Relaxed structures from a DFT study of P on Si's site in Si3N4 (P63/m)

They can include metastable forms, forms that only their symmetry keeps from distorting, and reference structures, such as a clean host or a free molecule. Many lattices were held, and may come from another functional.

A supercell with the defect (48 N, 1 P and 35 Si atoms, charge +1), relaxed in r2SCAN:
84
Lattice="3.8027 -6.5864 5.8111 -7.6053 0 5.8111 -3.8027 -6.5864 -5.8111" pbc="T T T"
N -2.779 -8.773 -2.178
N -6.167 -6.366 -2.193
N -2.435 -4.627 -2.174
N -0.976 -10.98 -0.653
Si -3.599 -9.255 -0.729
N -5.178 -8.553 -0.728
N -9.03 -6.784 -0.72
N -1.398 -6.805 -0.722
Si -6.223 -5.427 -0.731
Si -1.59 -5.076 -0.717
N -4.828 -4.395 -0.746
N -1.372 -1.979 -0.724
P -0.192 -10.497 0.726
N -0.001 -8.857 0.725
N -7.607 -8.779 0.733
N -2.787 -8.769 0.726
Si -6.015 -8.102 0.724
Si -1.4 -7.751 0.726
Si -8.992 -7.747 0.726
N -6.193 -6.376 0.719
N -2.436 -4.628 0.726
Si -4.016 -3.911 0.723
N -3.801 -2.196 0.723
Si -2.207 -1.534 0.728
N -0.977 -10.977 2.105
Si -2.425 -12.024 2.163
Si -5.388 -11.654 2.173
N -3.79 -10.974 2.182
Si -3.598 -9.253 2.181
N -5.18 -8.554 2.178
N -9.033 -6.786 2.173
N -1.392 -6.805 2.173
Si -6.224 -5.43 2.174
Si 1.382 -5.434 2.184
Si -9.198 -5.067 2.197
Si -1.593 -5.073 2.177
N -7.617 -4.392 2.164
N -4.828 -4.403 2.177
N 0 -4.4 2.179
Si -7.389 -2.675 2.179
Si 0.211 -2.683 2.178
N -1.372 -1.976 2.18
N -6.231 -11.2 3.63
Si -7.799 -10.482 3.628
Si -0.192 -10.477 3.633
N -7.606 -8.774 3.642
N -2.778 -8.768 3.631
N 0.01 -8.77 3.616
Si -6.011 -8.097 3.628
Si 1.607 -8.098 3.64
Si -8.994 -7.741 3.628
Si -1.381 -7.739 3.635
N -6.198 -6.377 3.629
N 1.447 -6.367 3.649
N -2.428 -4.623 3.629
Si -4.014 -3.911 3.634
N -6.587 -2.179 3.633
N -3.802 -2.189 3.639
Si -2.207 -1.517 3.628
Si -5.188 -1.155 3.634
Si -5.395 -11.653 5.068
N -3.813 -10.977 5.094
Si -3.588 -9.259 5.086
N -5.181 -8.564 5.082
N -1.399 -6.79 5.085
Si -6.224 -5.436 5.086
Si 1.377 -5.437 5.103
Si -1.589 -5.066 5.082
N -7.607 -4.399 5.083
N -4.82 -4.417 5.092
N 0.012 -4.389 5.087
Si -7.392 -2.682 5.086
N -6.284 -11.173 6.538
N -2.785 -8.758 6.537
Si -5.989 -8.114 6.539
Si -1.379 -7.741 6.539
N -6.214 -6.401 6.543
N 1.423 -6.388 6.539
N -2.421 -4.611 6.538
Si -4.01 -3.91 6.541
N -6.585 -2.184 6.538
N -5.179 -8.565 7.993
N -1.403 -6.79 7.993
N -4.82 -4.412 8.005

A supercell with the defect (120 N, 1 P and 89 Si atoms, charge +1), relaxed in r2SCAN:
210
Lattice="0 -13.1728 0 -11.408 -6.5864 0 0 0 -14.5277" pbc="T T T"
N -10.088 -17.761 -13.801
N -6.589 -15.342 -13.801
Si -9.794 -14.703 -13.801
Si -5.18 -14.327 -13.801
N -10.021 -12.993 -13.801
N -2.38 -12.977 -13.801
N -6.22 -11.197 -13.801
Si -7.813 -10.502 -13.801
P -0.194 -10.499 -13.801
N -0.003 -8.859 -13.801
N -10.389 -8.771 -13.801
N -7.608 -8.782 -13.802
N -2.788 -8.769 -13.801
Si -6.018 -8.105 -13.801
Si -1.402 -7.75 -13.801
Si -8.992 -7.748 -13.801
N -6.201 -6.38 -13.801
N -2.434 -4.629 -13.801
Si -4.017 -3.915 -13.801
N -3.802 -2.199 -13.802
Si -2.208 -1.538 -13.801
N -7.617 -17.564 -12.364
Si -2.427 -12.027 -12.365
N -8.621 -11.01 -12.353
N -3.789 -10.975 -12.352
N -0.979 -10.981 -12.424
N -9.035 -6.785 -12.356
N -1.396 -6.806 -12.356
Si -1.592 -5.073 -12.351
N 0 -4.4 -12.352
N -1.372 -1.978 -12.35
Si -9.198 -18.24 -12.331
Si -7.39 -15.846 -12.348
N -8.985 -15.155 -12.347
N -5.202 -13.376 -12.349
Si -10.027 -12.025 -12.348
Si -5.39 -11.653 -12.347
Si -11.196 -9.27 -12.348
Si -3.6 -9.255 -12.345
N -5.179 -8.553 -12.349
Si -6.226 -5.432 -12.349
N -4.829 -4.406 -12.348
N -10.039 -17.791 -10.896
N -11.405 -15.362 -10.915
N -3.797 -15.363 -10.898
N -6.588 -15.346 -10.898
Si -9.811 -14.685 -10.891
Si -5.182 -14.327 -10.895
N -9.995 -12.967 -10.894
N -2.358 -12.954 -10.911
N -6.226 -11.199 -10.898
Si -7.815 -10.5 -10.898
Si -0.194 -10.48 -10.894
N -10.39 -8.765 -10.898
N -7.61 -8.78 -10.906
N -2.779 -8.769 -10.899
Si -6.018 -8.103 -10.894
Si -8.993 -7.742 -10.896
Si -1.385 -7.74 -10.892
N -6.203 -6.378 -10.897
N -2.43 -4.626 -10.901
Si -4.012 -3.91 -10.896
Si -2.203 -1.519 -10.898
N -1.019 -10.986 -9.462
Si -9.196 -18.243 -9.436
N -7.608 -17.562 -9.45
Si -7.395 -15.845 -9.441
N -8.982 -15.144 -9.443
N -5.207 -13.377 -9.445
Si -10.025 -12.014 -9.441
Si -2.42 -12.013 -9.446
Si -5.395 -11.653 -9.442
N -8.621 -10.996 -9.445
N -3.802 -10.977 -9.449
Si -11.197 -9.261 -9.442
Si -3.595 -9.26 -9.441
N -5.177 -8.551 -9.445
N -9.02 -6.792 -9.446
N -1.41 -6.793 -9.445
Si -6.223 -5.428 -9.443
Si -1.592 -5.066 -9.443
N -4.822 -4.406 -9.445
N -0.001 -4.391 -9.447
N -1.373 -1.966 -9.445
N -10.038 -17.79 -7.991
N -3.801 -15.365 -7.991
N -6.588 -15.345 -7.991
Si -9.816 -14.687 -7.989
Si -5.183 -14.327 -7.99
N -9.997 -12.964 -7.99
N -2.386 -12.962 -7.995
N -6.229 -11.202 -7.991
Si -7.814 -10.496 -7.99
Si -0.212 -10.493 -7.992
N -10.389 -8.762 -7.991
N -7.604 -8.779 -7.993
N -2.784 -8.763 -7.991
N -0.001 -8.779 -7.996
Si -6.014 -8.101 -7.99
Si -8.988 -7.742 -7.99
Si -1.384 -7.74 -7.989
N -6.197 -6.376 -7.991
N -2.428 -4.616 -7.992
Si -4.012 -3.909 -7.99
Si -2.209 -1.516 -7.991
Si -9.199 -18.24 -6.537
N -7.609 -17.561 -6.538
Si -7.396 -15.845 -6.538
N -8.982 -15.142 -6.538
N -5.21 -13.377 -6.537
Si -10.025 -12.013 -6.537
Si -2.422 -12.015 -6.537
Si -5.395 -11.653 -6.537
N -8.622 -10.994 -6.537
N -3.803 -10.976 -6.538
N -1.02 -10.992 -6.537
Si -11.198 -9.259 -6.538
Si -3.595 -9.259 -6.538
N -5.177 -8.552 -6.538
N -9.017 -6.791 -6.537
N -1.411 -6.791 -6.537
Si -6.224 -5.427 -6.537
Si -1.592 -5.065 -6.537
N -4.822 -4.407 -6.537
N 0 -4.389 -6.538
N -1.374 -1.965 -6.538
N -10.038 -17.79 -5.083
N -3.801 -15.365 -5.083
N -6.588 -15.345 -5.084
Si -9.816 -14.687 -5.086
Si -5.183 -14.327 -5.085
N -9.997 -12.964 -5.085
N -2.386 -12.962 -5.08
N -6.229 -11.202 -5.084
Si -7.814 -10.496 -5.084
Si -0.212 -10.493 -5.083
N -10.389 -8.762 -5.084
N -7.604 -8.779 -5.081
N -2.784 -8.763 -5.084
N -0.001 -8.779 -5.079
Si -6.014 -8.101 -5.085
Si -8.988 -7.742 -5.085
Si -1.384 -7.74 -5.086
N -6.197 -6.376 -5.084
N -2.428 -4.616 -5.083
Si -4.012 -3.909 -5.085
Si -2.209 -1.516 -5.084
Si -9.196 -18.243 -3.639
N -7.608 -17.562 -3.625
Si -7.395 -15.845 -3.634
N -8.982 -15.144 -3.632
N -5.207 -13.377 -3.63
Si -10.025 -12.014 -3.634
Si -2.42 -12.013 -3.629
Si -5.395 -11.653 -3.633
N -8.621 -10.996 -3.63
N -3.802 -10.977 -3.626
N -1.019 -10.986 -3.613
Si -11.197 -9.261 -3.633
Si -3.595 -9.26 -3.634
N -5.177 -8.551 -3.63
N -9.02 -6.792 -3.629
N -1.41 -6.793 -3.63
Si -6.223 -5.428 -3.632
Si -1.592 -5.066 -3.632
N -4.822 -4.406 -3.63
N -0.001 -4.391 -3.628
N -1.373 -1.966 -3.63
N -10.039 -17.791 -2.179
N -11.405 -15.362 -2.16
N -3.797 -15.363 -2.177
N -6.588 -15.346 -2.177
Si -9.811 -14.685 -2.184
Si -5.182 -14.327 -2.18
N -9.995 -12.967 -2.181
N -2.358 -12.954 -2.164
N -6.226 -11.199 -2.176
Si -7.815 -10.5 -2.177
Si -0.194 -10.48 -2.181
N -10.39 -8.765 -2.177
N -7.61 -8.78 -2.17
N -2.779 -8.769 -2.176
Si -6.018 -8.103 -2.181
Si -8.993 -7.742 -2.179
Si -1.385 -7.74 -2.183
N -6.203 -6.378 -2.178
N -2.43 -4.626 -2.174
Si -4.012 -3.91 -2.179
Si -2.203 -1.519 -2.177
Si -9.198 -18.24 -0.744
N -7.617 -17.564 -0.711
Si -7.39 -15.846 -0.727
N -8.985 -15.155 -0.728
N -5.202 -13.376 -0.726
Si -10.027 -12.025 -0.727
Si -2.427 -12.027 -0.71
Si -5.39 -11.653 -0.728
N -8.621 -11.01 -0.722
N -3.789 -10.975 -0.723
N -0.978 -10.981 -0.651
Si -11.196 -9.27 -0.727
Si -3.6 -9.255 -0.73
N -5.179 -8.553 -0.726
N -9.035 -6.785 -0.719
N -1.396 -6.806 -0.719
Si -6.226 -5.432 -0.726
Si -1.592 -5.073 -0.724
N -4.829 -4.406 -0.727
N 0 -4.4 -0.722
N -1.372 -1.978 -0.725

A supercell with the defect (48 N, 1 P and 35 Si atoms, charge +1), relaxed in HSE06:
84
Lattice="3.7991 -6.5802 5.8041 -7.5982 0 5.8041 -3.7991 -6.5802 -5.8041" pbc="T T T"
N -2.775 -8.762 -2.176
N -6.162 -6.359 -2.191
N -2.435 -4.62 -2.172
N -0.977 -10.968 -0.65
Si -3.595 -9.245 -0.728
N -5.173 -8.544 -0.727
N -9.022 -6.775 -0.719
N -1.397 -6.796 -0.721
Si -6.22 -5.422 -0.73
Si -1.59 -5.068 -0.716
N -4.826 -4.389 -0.746
N -1.371 -1.976 -0.723
P -0.194 -10.486 0.725
N -7.601 -8.769 0.733
N -2.784 -8.758 0.725
N -0.001 -8.849 0.724
Si -6.01 -8.095 0.723
Si -8.983 -7.736 0.725
Si -1.397 -7.741 0.725
N -6.189 -6.37 0.718
N -2.436 -4.622 0.725
Si -4.016 -3.905 0.722
N -3.799 -2.192 0.721
Si -2.205 -1.533 0.727
N -0.978 -10.965 2.101
Si -2.424 -12.012 2.16
Si -5.384 -11.639 2.171
N -3.787 -10.962 2.179
Si -3.594 -9.243 2.178
N -5.175 -8.545 2.176
N -9.025 -6.776 2.17
N -1.391 -6.795 2.17
Si -6.221 -5.424 2.172
Si 1.378 -5.429 2.181
Si -9.191 -5.059 2.194
Si -1.593 -5.065 2.174
N -7.611 -4.386 2.161
N -4.826 -4.398 2.175
N -0.001 -4.394 2.176
Si -7.381 -2.671 2.177
Si 0.212 -2.679 2.176
N -1.371 -1.973 2.177
N -6.227 -11.187 3.625
Si -7.795 -10.47 3.624
Si -0.195 -10.465 3.628
N -7.6 -8.764 3.638
N -2.775 -8.757 3.627
N 0.009 -8.76 3.611
Si -6.006 -8.09 3.624
Si 1.605 -8.091 3.635
Si -8.985 -7.73 3.623
Si -1.379 -7.729 3.631
N -6.193 -6.371 3.624
N 1.445 -6.361 3.645
N -2.428 -4.616 3.625
Si -4.013 -3.905 3.63
N -6.58 -2.175 3.628
N -3.799 -2.185 3.635
Si -2.206 -1.516 3.624
Si -5.182 -1.151 3.629
Si -5.392 -11.638 5.062
N -3.81 -10.965 5.089
Si -3.584 -9.25 5.079
N -5.176 -8.556 5.076
N -1.398 -6.781 5.079
Si -6.221 -5.431 5.08
Si 1.374 -5.431 5.097
Si -1.589 -5.058 5.076
N -7.601 -4.393 5.077
N -4.818 -4.412 5.086
N 0.011 -4.383 5.081
Si -7.384 -2.679 5.08
N -6.281 -11.161 6.53
N -2.781 -8.748 6.529
Si -5.985 -8.107 6.531
Si -1.377 -7.73 6.531
N -6.209 -6.395 6.535
N 1.421 -6.382 6.531
N -2.421 -4.604 6.53
Si -4.009 -3.904 6.534
N -6.579 -2.18 6.53
N -5.174 -8.557 7.983
N -1.402 -6.78 7.983
N -4.818 -4.407 7.996

A supercell with the defect (48 N, 1 P and 35 Si atoms, charge +1), relaxed in PBEsol:
84
Lattice="3.8129 -6.6042 5.8211 -7.6259 0 5.8211 -3.8129 -6.6042 -5.8211" pbc="T T T"
N -2.775 -8.794 -2.182
N -6.187 -6.392 -2.197
N -2.451 -4.63 -2.178
N -0.991 -11.011 -0.654
Si -3.597 -9.28 -0.73
N -5.186 -8.583 -0.729
N -9.051 -6.791 -0.721
N -1.399 -6.811 -0.723
Si -6.249 -5.45 -0.732
Si -1.6 -5.076 -0.719
N -4.855 -4.406 -0.748
N -1.369 -1.993 -0.725
P -0.205 -10.522 0.727
N -0.001 -8.878 0.726
N -7.628 -8.801 0.736
N -2.783 -8.788 0.728
Si -6.028 -8.134 0.725
Si -9.008 -7.756 0.727
Si -1.394 -7.76 0.727
N -6.215 -6.403 0.721
N -2.452 -4.631 0.726
Si -4.042 -3.917 0.724
N -3.813 -2.2 0.723
Si -2.209 -1.549 0.729
N -0.993 -11.007 2.109
Si -2.44 -12.064 2.167
Si -5.407 -11.671 2.178
N -3.801 -11.001 2.187
Si -3.596 -9.278 2.185
N -5.187 -8.585 2.182
N -9.054 -6.792 2.177
N -1.392 -6.81 2.177
Si -6.25 -5.453 2.178
Si 1.376 -5.457 2.187
Si -9.228 -5.067 2.2
Si -1.603 -5.073 2.181
N -7.638 -4.402 2.167
N -4.853 -4.415 2.181
N -0.002 -4.41 2.182
Si -7.397 -2.683 2.183
Si 0.223 -2.691 2.182
N -1.369 -1.989 2.184
N -6.257 -11.22 3.636
Si -7.835 -10.507 3.635
Si -0.207 -10.502 3.639
N -7.627 -8.796 3.649
N -2.775 -8.788 3.637
N 0.009 -8.791 3.62
Si -6.024 -8.13 3.635
Si 1.615 -8.13 3.646
Si -9.011 -7.75 3.633
Si -1.378 -7.748 3.642
N -6.219 -6.404 3.635
N -2.443 -4.625 3.636
Si -4.038 -3.918 3.641
N -6.594 -2.181 3.639
N -3.813 -2.193 3.646
Si -2.21 -1.531 3.634
Si -5.194 -1.147 3.64
N 1.448 -6.394 3.655
Si -5.415 -11.671 5.078
N -3.823 -11.005 5.104
Si -3.586 -9.285 5.094
N -5.188 -8.596 5.091
N -1.399 -6.795 5.094
Si -6.25 -5.46 5.095
Si 1.372 -5.459 5.112
Si -1.598 -5.065 5.091
N -7.629 -4.41 5.091
N -4.846 -4.43 5.101
N 0.012 -4.398 5.096
Si -7.4 -2.691 5.095
N -6.307 -11.195 6.549
N -2.782 -8.777 6.548
N 1.423 -6.415 6.55
N -2.435 -4.612 6.549
N -6.592 -2.187 6.549
Si -6.003 -8.147 6.55
Si -1.375 -7.749 6.55
N -6.236 -6.428 6.554
Si -4.035 -3.917 6.553
N -5.187 -8.598 8.007
N -1.403 -6.795 8.007
N -4.845 -4.425 8.019
